Crystal record: YAuSe2 (R-3m)

YAuSe2 was modelled from YAuO2 (R-3m) by replacing O by Se.

Structure relaxed by r2SCAN in the program VASP. Also run on that structure: the hybrid HSE06 (VASP).

Computing times, on virtual CPUs of a shared Intel Xeon server
Method | k-points | One run
r2SCAN (VASP) | 8×8×8 | 2.5 min on 1 CPU
SCAN+rVV10 (VASP) | 8×8×8 | 3.9 min on 1 CPU
LAK (VASP) | 8×8×8 | 4 min on 2 CPUs
HSEsol (VASP) | 4×4×4 | 10 min on 2 CPUs
HSE06 (VASP) | 4×4×4 | 9.7 min on 2 CPUs
One run is the wall time to compute the 4-atom cell from scratch, at fixed geometry with those k-points, plus any analysis of its bands, orbitals and charges, which differs between methods.

A mobility here is the drift mobility that phonons alone allow, with no impurities, defects or alloy disorder; a Hall mobility can be 0.6 to 2 times that. It is from the Boltzmann equation at the r2SCAN geometry, with bands fitted to a separate HSE06 run and spin–orbit coupling added. The phonons and couplings are PBEsol's, as the program for them takes no meta-GGA. The phonons are adjusted to match the speeds of sound and zone-centre vibrations of r2SCAN (VASP), and PBEsol's permittivity is lowered by a rule tuned to measured ones. In tests with r2SCAN the mobility was 0.7 to 1.2 times the highest measured one for the purest crystals (Si, Ge, GaAs and InP). Across 33 crystals this ratio was typically 1.3, as it was with PBEsol, and between 0.8 and 5 in four cases out of five. A change of under about 10% can be numerical. For electrons, two kinds of valley lie so close in energy that HSE06's usual error could change the mobility greatly.

The crystal is trigonal (R-3m). Its primitive cell in extended XYZ format, in Å:
4
Lattice="-2.1263 3.6828 0 2.1263 3.6828 0 -2.1263 -1.2276 -7.7498" pbc="T T T"
Se -2.126 1.228 -6.276
Se 0 4.91 -1.474
Y 0 0 0
Au -2.126 1.228 -3.875

Band gap (eV): r2SCAN gives 1.76, HSE06 gives 2.44
Formation energy (eV/atom): r2SCAN gives −1.327
Volume per atom (Å³): r2SCAN gives 30.34
Electron mobility at 300 K (mean over directions), in cm²/(V s): r2SCAN gives 25.4

In r2SCAN the gap is indirect; the valence edge is mainly Se p and Au d; the conduction edge is mainly Y d and Au s.

At 0 K, r2SCAN finds no imaginary vibration at the zone centre, though local-orbital PBEsol in the program SIESTA finds almost no stiffness against one strain.